Crystal record: Hf4Se3S (C2)

Hf4Se3S was modelled from ZrS (I41md) by replacing 75% of the S by Se in an ordered pattern, then replacing Zr by Hf.

Our DFT code relaxed the cell in r2SCAN, with our DFT code's soft PAW datasets, plane waves to 500 eV, Gaussian smearing of 0.02 eV. A copy was also relaxed with PBEsol (our DFT code) and the machine-learned potential PET-OMat-S.

Computing times, on virtual CPUs of a shared AMD EPYC server
Method | k-points | One run
r2SCAN (our DFT code) | 5×5×5 | 80 s on 1 CPU
r2SCAN (VASP) | 5×5×5 | not given
PBEsol (our DFT code) | 5×5×5 | 49 s on 1 CPU
revTPSS (VASP) | 5×5×5 | not given
SCAN+rVV10 (VASP) | 5×5×5 | not given
HSE06 (our DFT code) | 3×3×3 | 97 s on 1 CPU
Hartree-Fock (our DFT code) | 3×3×3 | 90 s on 2 CPUs
PET-OMat-S | n/a | under 1 s on 1 CPU
One run is the wall time to compute the 8-atom cell from scratch, at fixed geometry with those k-points, plus any analysis of its bands, orbitals and charges, which differs between methods. Semilocal runs correct the energies, forces and stresses of HSE06 (our DFT code) and Hartree-Fock (our DFT code) for a coarse k-mesh, and a single run's time leaves them out.

The formation energy's elemental references include the S8 molecule.

Formation energy (eV/atom): r2SCAN gives −1.380, PBEsol gives −1.333, PET-OMat-S gives −1.184
Volume per atom (Å³): r2SCAN gives 18.80, PBEsol gives 18.28, PET-OMat-S gives 18.90
Bulk modulus (GPa): r2SCAN gives 143, PBEsol gives 147, PET-OMat-S gives 138
Shear modulus (GPa): r2SCAN gives 87, PBEsol gives 87, PET-OMat-S gives 81
Debye temperature from elasticity (K): r2SCAN gives 352, PBEsol gives 351, PET-OMat-S gives 340
Highest TO phonon at Γ (cm⁻¹): PBEsol gives 317, PET-OMat-S gives 300

It has no band gap in r2SCAN.

At 0 K, PBEsol finds no imaginary vibration at the zone centre.

data_Hf4Se3S
_symmetry_space_group_name_H-M 'C2'
_symmetry_Int_Tables_number 5
_cell_length_a 4.97
_cell_length_b 12.181
_cell_length_c 4.969
_cell_angle_alpha 90
_cell_angle_beta 90.18
_cell_angle_gamma 90
loop_
_atom_site_label
_atom_site_fract_x
_atom_site_fract_y
_atom_site_fract_z
Se1 0 0.5839 0
S1 0 0.0823 0.5
Se2 0.2524 0.3336 0.2484
Hf1 0 0.003 0
Hf2 0 0.5022 0.5
Hf3 0.2447 0.2475 0.7451